Relaxed structures: Na3Sb

Films of Na3Sb with (10-10) faces were cut to different thicknesses. Each has the bulk's composition, and bare surfaces. The in-plane lattice was held at the bulk's, and all atoms relaxed.

The (10-10) surface of Na3Sb (P63/mmc), 4.6 Å film, relaxed in PBE (VASP):
8
Lattice="5.3611 0 0 0 9.5327 0 0 0 16.0952" pbc="T T F"
Na 0 5.249 6.491
Na 0 9.05 6.491
Sb 0 2.383 7.19
Na 2.681 2.383 7.96
Na 2.681 7.15 8.136
Sb 0 7.15 8.905
Na 0 0.482 9.604
Na 0 4.284 9.604

The (10-10) surface of Na3Sb (P63/mmc), 9.3 Å film, relaxed in PBE (VASP):
16
Lattice="5.3611 0 0 0 9.5327 0 0 0 20.7381" pbc="T T F"
Na 0 5.252 6.566
Na 0 9.047 6.566
Sb 0 2.383 6.919
Na 2.681 7.15 7.954
Na 2.681 2.383 8.068
Sb 0 7.15 9.251
Na 0 0.798 9.672
Na 0 3.968 9.672
Na 2.681 5.565 11.066
Na 2.681 8.734 11.066
Sb 2.681 2.383 11.487
Na 0 7.15 12.67
Na 0 2.383 12.784
Sb 2.681 7.15 13.819
Na 2.681 0.486 14.172
Na 2.681 4.281 14.172

The (10-10) surface of Na3Sb (P63/mmc), 13.9 Å film, relaxed in PBE (VASP):
24
Lattice="5.3611 0 0 0 9.5327 0 0 0 25.381" pbc="T T F"
Na 0 5.248 6.564
Na 0 9.051 6.564
Sb 0 2.383 6.83
Na 2.681 2.383 8.015
Na 2.681 7.15 8.041
Sb 0 7.15 9.336
Na 0 0.849 9.657
Na 0 3.917 9.657
Na 2.681 5.505 11.133
Na 2.681 8.794 11.133
Sb 2.681 2.383 11.348
Na 0 7.15 12.534
Na 0 2.383 12.847
Sb 2.681 7.15 14.033
Na 2.681 0.739 14.248
Na 2.681 4.027 14.248
Na 0 5.616 15.724
Na 0 8.683 15.724
Sb 0 2.383 16.045
Na 2.681 2.383 17.34
Na 2.681 7.15 17.366
Sb 0 7.15 18.551
Na 0 0.482 18.817
Na 0 4.285 18.817
